Hexagonal Fe2Pd from first principles

This crystal was modelled from Co2Pd (P-6m2; itself made from Co by substitution) by replacing Co by Fe.

The geometry is from PBEsol (VASP, 500 eV cutoff) under symmetry constraints. Single-point runs followed with r2SCAN (Quantum ESPRESSO). Values from the machine-learned potential SevenNet-l3i5 follow a separate relaxation.

Computing times, on virtual CPUs of a shared server
Method | k-points | One run
PBEsol (VASP) | 15×15×3 | not given
r2SCAN (Quantum ESPRESSO) | 15×15×3 | 11 min on 16 CPUs
SevenNet-l3i5 | n/a | under 1 s on 1 CPU
One run is the wall time to compute the 6-atom cell from scratch, at fixed geometry with those k-points, plus any analysis of its bands, orbitals and charges, which differs between methods.

A machine-learned potential finds that this structure, once disturbed, distorts and gains at least 46 meV per atom. Relaxed with PBEsol (Quantum ESPRESSO) in place of PBEsol (VASP), this cell has proportions that differ by 2%, so its geometry is uncertain. The density of states is a broadened average over interpolated bands, and can be 20% or more from the value at the Fermi level itself. The spins were started parallel, and another order may lie lower.

Property | PBEsol | SevenNet-l3i5 | r2SCAN
Formation energy (eV/atom) | 0.134 | −0.039 | n/a
Spin moment per atom (μB) | 1.91 | n/a | 2.11
Volume per atom (Å³) | 12.70 | 13.52 | n/a
Bulk modulus (GPa) | n/a | 176 | n/a
Density of states at E_F (states/eV per atom) | 1.10 | n/a | 0.90

It has no band gap in PBEsol, and the states at the Fermi level are mainly Fe d. In Quantum ESPRESSO, PBEsol gives a spin moment per atom of 1.53 μB, a volume per atom of 12.36 Å³ and a density of states at E_F of 1.54 states/eV per atom. AM05 in the program Quantum ESPRESSO disagrees on the density of states at E_F, giving 1.62 states/eV per atom.

At 0 K, SevenNet-l3i5 finds no imaginary vibration at the zone centre. In PBEsol it is unstable against its elements.

The crystal is hexagonal (P-6m2). Its primitive cell in extended XYZ format, in Å:
6
Lattice="2.6324 0 0 -1.3162 2.2798 0 0 0 12.7021" pbc="T T T"
Fe 0 1.52 10.667
Fe 0 0 0
Fe 0 1.52 2.035
Fe 0 1.52 6.351
Pd 0 0 8.508
Pd 0 0 4.194